Crystal record: YHfNi4 (F-43m)

This crystal was derived from TbNi2 (Fd-3m) by replacing Tb by Hf, then replacing 50% of the Hf by Y in an ordered pattern.

Method
PBE: plane-wave DFT (Quantum ESPRESSO), gave the structure
SevenNet-0: machine-learned potential, relaxed for itself
r2SCAN: meta-GGA DFT (VASP), relaxed for itself
PBEsol: plane-wave DFT (GPAW), relaxed for itself

Computing times, on virtual CPUs of a shared server
Method | k-points | One run
PBE (Quantum ESPRESSO) | 10×10×10 | 2.1 min on 4 CPUs
PBEsol (GPAW) | 10×10×10 | not given
r2SCAN (VASP) | 10×10×10 | not given
SevenNet-0 | n/a | under 1 s on 1 CPU
One run is the wall time to compute the 6-atom cell from scratch, at fixed geometry with those k-points, plus any analysis of its bands, orbitals and charges, which differs between methods.

The density of states is a broadened average over interpolated bands, and can be 20% or more from the value at the Fermi level itself. The properties listed below are for a state with no moment on Ni.

Structure
data_YHfNi4
_symmetry_space_group_name_H-M 'F-43m'
_symmetry_Int_Tables_number 216
_cell_length_a 7.055
_cell_length_b 7.055
_cell_length_c 7.055
_cell_angle_alpha 90
_cell_angle_beta 90
_cell_angle_gamma 90
loop_
_atom_site_label
_atom_site_fract_x
_atom_site_fract_y
_atom_site_fract_z
Ni1 0.1256 0.1256 0.3744
Y1 0.25 0.25 0.75
Hf1 0 0 0

Properties
Property | Method and value
Formation energy (eV/atom) | PBE gives −0.399, SevenNet-0 gives −0.415, r2SCAN gives −0.369, PBEsol gives −0.428
Volume per atom (Å³) | PBE gives 14.63, SevenNet-0 gives 14.48, r2SCAN gives 14.23, PBEsol gives 14.01
Bulk modulus (GPa) | SevenNet-0 gives 154
Density of states within 0.4 eV of E_F (states/eV per atom) | PBE gives 0.74, r2SCAN gives 0.67, PBEsol gives 0.71
Shear modulus (GPa) | SevenNet-0 gives 37
Debye temperature from elasticity (K) | SevenNet-0 gives 272

It has no band gap in PBE. Local-orbital vdW-DF-C09 in the program SIESTA disagrees on the shear modulus, giving 76 GPa.

Stability
At 0 K, local-orbital vdW-DF-C09 in the program SIESTA finds no imaginary vibration at the zone centre. Its PBE energy of mixing from HfNi2 and YNi2 in the Fd-3m structure is +48 meV/atom.